Relaxed structures: Ni3PdGe4

Shear strain was applied to Ni3PdGe4 between [001] and [010]. The strain is the decrease of the right angle between them, in hundredths of a radian. Indices refer to the conventional cell of the ordered crystal (Pm). Only the atoms relaxed in the strained cells.

Ni3PdGe4 (Pm), +1.5% shear strain between [001] and [010], relaxed in PBEsol (VASP):
8
Lattice="-0.0223 -0.0002 -5.4245 0.026 3.4716 0 5.8745 0.044 0" pbc="T T T"
Ni 1.121 2.617 -5.359
Ge 3.405 2.635 -4.491
Ge 0.548 0.883 -3.761
Pd 4.034 0.899 -2.741
Ni 1.806 2.617 -2.695
Ge 5.456 2.633 -1.623
Ge 2.347 0.879 -1.005
Ni 4.794 0.899 -0.023

Ni3PdGe4 (Pm), +1.5% shear strain between [001] and [010], relaxed in PBE (CP2K):
8
Lattice="-0.0214 -0.0002 -5.5215 0.0267 3.5333 0 6.0135 0.0448 -0.0016" pbc="T T T"
Ni 1.165 2.663 -5.465
Ge 3.482 2.683 -4.56
Ge 0.557 0.898 -3.843
Pd 4.141 0.916 -2.782
Ni 1.837 2.663 -2.755
Ge 5.589 2.68 -1.637
Ge 2.408 0.893 -1.036
Ni 4.896 0.915 -0.014

Ni3PdGe4 (Pm), +3% shear strain between [001] and [010], relaxed in PBEsol (VASP):
8
Lattice="-0.0223 -0.0003 -5.4245 0.0521 3.4716 0 5.8745 0.0881 0" pbc="T T T"
Ni 1.143 2.632 -5.359
Ge 3.425 2.667 -4.49
Ge 0.555 0.898 -3.763
Pd 4.041 0.93 -2.741
Ni 1.825 2.63 -2.695
Ge 5.476 2.662 -1.621
Ge 2.354 0.89 -1.006
Ni 4.799 0.929 -0.023

Ni3PdGe4 (Pm), +3% shear strain between [001] and [010], relaxed in PBE (CP2K):
8
Lattice="-0.0214 -0.0003 -5.5215 0.0533 3.5333 0 6.0135 0.0897 -0.0016" pbc="T T T"
Ni 1.186 2.676 -5.465
Ge 3.502 2.716 -4.559
Ge 0.563 0.913 -3.845
Pd 4.149 0.948 -2.782
Ni 1.856 2.676 -2.755
Ge 5.609 2.711 -1.635
Ge 2.416 0.904 -1.037
Ni 4.901 0.947 -0.014

Ni3PdGe4 (Pm), +4.5% shear strain between [001] and [010], relaxed in PBEsol (VASP):
8
Lattice="-0.0223 -0.0005 -5.4245 0.0781 3.4716 0 5.8745 0.1321 0" pbc="T T T"
Ni 1.165 2.647 -5.36
Ge 3.444 2.698 -4.488
Ge 0.561 0.914 -3.766
Pd 4.05 0.961 -2.741
Ni 1.842 2.644 -2.695
Ge 5.495 2.69 -1.617
Ge 2.362 0.901 -1.007
Ni 4.802 0.958 -0.023

Ni3PdGe4 (Pm), +4.5% shear strain between [001] and [010], relaxed in PBE (CP2K):
8
Lattice="-0.0214 -0.0005 -5.5215 0.08 3.5333 0 6.0135 0.1345 -0.0016" pbc="T T T"
Ni 1.21 2.692 -5.465
Ge 3.521 2.748 -4.557
Ge 0.57 0.929 -3.848
Pd 4.159 0.98 -2.783
Ni 1.873 2.688 -2.755
Ge 5.629 2.74 -1.631
Ge 2.423 0.915 -1.039
Ni 4.904 0.978 -0.014
